Relaxed structures: Hf2ZrTiSe8

Sheets with different numbers of layers were taken from layered Hf2ZrTiSe8, stacked as in the bulk. Each sheet stands free in vacuum, and its atoms and in-plane lattice relaxed.

Hf2ZrTiSe8 (C2/m), relaxed in HSE06+D3 (VASP):
{"group": "C2/m", "cell": {"a": 12.552, "b": 7.4, "c": 8.966, "beta": 134.41}, "sites": [["Hf", "4f", 0.25, 0.25, 0.5], ["Se", "4i", 0.0395, 0.5, 0.3235], ["Se", "4i", 0.0424, 0, 0.336], ["Se", "8j", 0.2039, 0.2595, 0.1627], ["Ti", "2b", 0, 0.5, 0], ["Zr", "2a", 0, 0, 0]]}

A sheet of Hf2ZrTiSe8 (C2/m), 1 layer, relaxed in HSE06+D3 (VASP):
12
Lattice="7.4111 -0.0052 0 -3.6996 6.4216 0 0 0 16.2155" pbc="T T F"
Se 5.545 1.074 6.529
Se 1.868 1.142 6.569
Se 0.059 4.247 6.575
Se 3.653 4.228 6.569
Zr 0 0 8.108
Hf 3.706 -0.003 8.108
Hf -1.85 3.211 8.108
Ti 1.856 3.208 8.108
Se 0.059 2.189 9.646
Se 3.652 2.169 9.64
Se 1.844 5.274 9.646
Se -1.833 5.342 9.687

A sheet of Hf2ZrTiSe8 (C2/m), 1 layer, relaxed in rVV10 (our DFT code):
12
Lattice="7.5282 -0.0053 0 -3.7581 6.5231 0 0 0 16.2155" pbc="T T F"
Se 5.634 1.09 6.501
Se 1.895 1.155 6.546
Se 3.714 4.299 6.546
Se 0.057 4.316 6.55
Zr 0 0 8.108
Hf 3.764 -0.003 8.108
Hf -1.879 3.262 8.108
Ti 1.885 3.259 8.108
Se 0.056 2.219 9.669
Se 3.713 2.202 9.665
Se -1.864 5.428 9.714
Se 1.875 5.363 9.669

A sheet of Hf2ZrTiSe8 (C2/m), 1 layer, relaxed in r2SCAN+D3(BJ) (our DFT code):
12
Lattice="7.4551 -0.0051 0 -3.7215 6.4598 0 0 0 16.2155" pbc="T T F"
Se 5.578 1.081 6.531
Se 1.879 1.144 6.573
Se 0.056 4.275 6.578
Se 3.679 4.256 6.573
Zr 0 0 8.108
Hf 3.728 -0.003 8.108
Hf -1.861 3.23 8.108
Ti 1.867 3.227 8.108
Se 0.055 2.199 9.642
Se 3.678 2.18 9.637
Se 1.855 5.311 9.642
Se -1.844 5.374 9.684

A sheet of Hf2ZrTiSe8 (C2/m), 2 layers, relaxed in HSE06+D3 (VASP):
24
Lattice="7.4048 -0.0051 0 -3.6964 6.4162 0 0 0 22.3725" pbc="T T F"
Se 5.533 1.078 6.439
Se 1.861 1.148 6.481
Se 0.055 4.246 6.49
Se 3.641 4.226 6.481
Hf 3.694 0.002 8.019
Zr 7.399 -0.002 8.016
Ti 1.846 3.21 8.033
Hf 5.549 3.208 8.019
Se 0.05 2.188 9.558
Se 3.645 2.17 9.556
Se -1.839 5.342 9.595
Se 1.837 5.277 9.558
Se 1.818 1.01 12.814
Se 5.628 1.023 12.816
Se 0.011 4.272 12.777
Se 3.74 4.332 12.814
Ti -3.674 6.403 14.339
Hf -1.826 3.196 14.354
Zr 1.874 3.194 14.357
Hf 0.027 6.401 14.354
Se 0.007 2.05 15.891
Se 3.74 2.115 15.934
Se -1.884 5.368 15.883
Se 1.935 5.383 15.891

A sheet of Hf2ZrTiSe8 (C2/m), 2 layers, relaxed in rVV10 (our DFT code):
24
Lattice="7.5113 0.0024 0 -3.743 6.5122 0 0 0 22.3725" pbc="T T F"
Se 1.9 1.146 6.517
Se 5.595 1.111 6.482
Se 0.084 4.299 6.537
Se 3.722 4.296 6.517
Zr -3.697 6.486 8.034
Hf 3.752 0.046 8.111
Hf 5.599 3.239 8.111
Ti 1.766 3.326 8.123
Se 0.071 2.214 9.657
Se 3.754 2.176 9.693
Se 1.885 5.349 9.657
Se -1.881 5.435 9.7
Se 1.827 1.036 12.715
Se 5.656 1.076 12.679
Se 0.036 4.326 12.672
Se 3.782 4.414 12.715
Ti -3.611 6.436 14.25
Hf 3.811 0.012 14.262
Hf 5.657 3.205 14.262
Zr 1.852 3.276 14.339
Se -1.928 5.463 15.835
Se -0.002 2.103 15.855
Se 3.814 2.141 15.891
Se 1.944 5.468 15.855

A sheet of Hf2ZrTiSe8 (C2/m), 2 layers, relaxed in r2SCAN+D3(BJ) (our DFT code):
24
Lattice="7.4419 -0.0028 0 -3.7129 6.4495 0 0 0 22.3725" pbc="T T F"
Se 5.551 1.091 6.521
Se 1.88 1.139 6.559
Se 3.679 4.249 6.559
Se 0.071 4.26 6.578
Hf 3.711 0.03 8.112
Hf 5.554 3.215 8.112
Ti 1.788 3.268 8.121
Zr -3.694 6.439 8.064
Se 0.062 2.194 9.634
Se 1.858 5.299 9.634
Se 3.697 2.164 9.654
Se -1.856 5.376 9.674
Se 1.817 1.021 12.739
Se 5.624 1.049 12.718
Se 0.022 4.289 12.699
Se 3.749 4.363 12.739
Hf -1.833 3.186 14.261
Zr 1.86 3.226 14.308
Ti -3.622 6.397 14.251
Hf 0.053 6.447 14.261
Se -0.001 2.076 15.813
Se -1.906 5.404 15.795
Se 1.928 5.413 15.813
Se 3.77 2.121 15.852

A sheet of Hf2ZrTiSe8 (C2/m), 3 layers, relaxed in HSE06+D3 (VASP):
36
Lattice="7.4029 -0.0051 0 -3.6954 6.4146 0 0 0 28.5295" pbc="T T F"
Se 1.864 1.146 6.414
Se 5.535 1.075 6.371
Se 0.058 4.243 6.421
Se 3.643 4.222 6.414
Zr 7.401 -0.004 7.949
Hf 3.697 -0.002 7.951
Hf -1.85 3.211 7.951
Ti 1.852 3.206 7.968
Se 0.053 2.185 9.492
Se 3.648 2.167 9.49
Se -1.835 5.338 9.528
Se 1.84 5.274 9.492
Se 1.809 1.011 12.728
Se 5.622 1.025 12.731
Se 0.003 4.275 12.689
Se 3.733 4.338 12.728
Hf -1.834 3.199 14.265
Zr 1.868 3.197 14.265
Ti -3.682 6.407 14.265
Hf 0.02 6.404 14.265
Se 0.002 2.056 15.802
Se 3.732 2.118 15.841
Se -1.887 5.368 15.798
Se 1.926 5.383 15.802
Se 1.895 1.12 19.038
Se 5.57 1.055 19.001
Se 0.087 4.227 19.04
Se 3.682 4.209 19.038
Hf -1.818 3.188 20.579
Ti 1.883 3.188 20.562
Zr -3.666 6.397 20.581
Hf 0.038 6.396 20.579
Se 0.092 2.171 22.115
Se 3.677 2.15 22.109
Se 1.871 5.247 22.115
Se -1.8 5.318 22.158

A sheet of Hf2ZrTiSe8 (C2/m), 3 layers, relaxed in rVV10 (our DFT code):
36
Lattice="7.5165 -0.0004 0 -3.748 6.5153 0 0 0 28.5295" pbc="T T F"
Se 1.91 1.143 6.524
Se 5.607 1.104 6.486
Se 0.092 4.294 6.545
Se 3.73 4.29 6.524
Zr -3.695 6.484 8.037
Hf 3.761 0.04 8.114
Hf 5.609 3.234 8.114
Ti 1.774 3.321 8.135
Se 0.075 2.208 9.663
Se 3.764 2.17 9.699
Se 1.892 5.348 9.663
Se -1.877 5.433 9.702
Se 1.84 1.034 12.7
Se 5.704 1.048 12.701
Se 0.008 4.343 12.659
Se 3.79 4.404 12.7
Hf -1.86 3.25 14.265
Zr 1.898 3.249 14.265
Ti -3.734 6.507 14.265
Hf 0.024 6.507 14.265
Se 0.007 2.094 15.829
Se -1.907 5.451 15.829
Se 1.956 5.465 15.829
Se 3.788 2.156 15.871
Se 5.673 1.066 18.828
Se 0.032 4.329 18.83
Se 1.905 1.15 18.866
Se 3.721 4.29 18.866
Ti 2.022 3.178 20.394
Hf -1.813 3.264 20.415
Hf 0.035 6.459 20.415
Zr 7.491 0.014 20.493
Se 0.067 2.209 22.006
Se 3.705 2.204 21.984
Se -1.811 5.395 22.043
Se 1.887 5.356 22.006

A sheet of Hf2ZrTiSe8 (C2/m), 3 layers, relaxed in r2SCAN+D3(BJ) (our DFT code):
36
Lattice="7.4409 -0.0036 0 -3.7131 6.4483 0 0 0 28.5295" pbc="T T F"
Se 5.557 1.086 6.529
Se 1.886 1.136 6.569
Se 3.683 4.244 6.569
Se 0.078 4.255 6.587
Hf 3.717 0.025 8.12
Hf 5.56 3.21 8.12
Ti 1.796 3.262 8.135
Zr -3.688 6.434 8.073
Se 0.066 2.189 9.644
Se 1.863 5.296 9.644
Se 3.703 2.159 9.664
Se -1.85 5.371 9.682
Se 1.822 1.019 12.731
Se 5.646 1.034 12.732
Se 0.004 4.298 12.691
Se 3.753 4.357 12.731
Hf -1.843 3.216 14.265
Zr 1.878 3.214 14.265
Ti -3.699 6.44 14.265
Hf 0.021 6.438 14.265
Se 0.003 2.072 15.799
Se 3.751 2.131 15.838
Se -1.891 5.394 15.797
Se 1.934 5.409 15.799
Se 5.606 1.058 18.848
Se 1.892 1.133 18.885
Se 3.689 4.24 18.885
Se 0.053 4.27 18.866
Hf -1.804 3.218 20.41
Ti 1.96 3.167 20.395
Hf 0.038 6.404 20.41
Zr -3.71 6.447 20.456
Se 3.677 2.173 21.942
Se 0.072 2.185 21.961
Se -1.801 5.342 22.001
Se 1.87 5.293 21.961
